Computed properties of Sc2AlB3N6 (P-6)

Sc2AlB3N6 was modelled from Ga2AlB3N6 (P-6; itself made from BN by substitution) by replacing Ga by Sc.

Method
We optimised the atoms and lattice with plane-wave PBE+D3(BJ) in VASP, keeping the symmetry. For comparison we relaxed it with the machine-learned potential PET-OMAD-S+D3(BJ).

Computing times, on virtual CPUs of a shared server
Method | k-points | One run
PBE+D3(BJ) (VASP) | 6×6×4 | 81 s on 1 CPU
PET-OMAD-S+D3(BJ) | n/a | under 1 s on 1 CPU
One run is the wall time to compute the 12-atom cell from scratch, at fixed geometry with those k-points, plus any analysis of its bands, orbitals and charges, which differs between methods.

A machine-learned potential finds that this structure, once disturbed, distorts and gains at least 371 meV per atom.

Properties
Property | Method and value
Band gap (eV) | PBE+D3(BJ) gives 1.38
Formation energy (eV/atom) | PBE+D3(BJ) gives −0.897, PET-OMAD-S+D3(BJ) gives −0.949
Volume per atom (Å³) | PBE+D3(BJ) gives 11.95, PET-OMAD-S+D3(BJ) gives 11.51
Harmonic-mean electron mass (m_e) | PBE+D3(BJ) gives 1.227

In PBE+D3(BJ) the gap is indirect; the valence edge is mainly N p; the conduction edge is mainly Sc d and Sc s.

Stability
At 0 K, PET-OMAD-S+D3(BJ) finds it unstable, with imaginary vibration at the zone centre (down to 221i cm⁻¹).

Structure
{"space_group": "P-6 (No. 174)", "abc_angstrom": [5.071, 5.071, 6.437], "angles": [90, 90, 120], "sites": [["B", "1f", 0.6667, 0.3333, 0.5], ["B", "1c", 0.3333, 0.6667, 0], ["B", "1d", 0.3333, 0.6667, 0.5], ["N", "3k", 0.4179, 0.0008, 0.5], ["N", "3j", 0.2958, 0.3697, 0], ["Al", "1a", 0, 0, 0], ["Sc", "1b", 0, 0, 0.5], ["Sc", "1e", 0.6667, 0.3333, 0]]}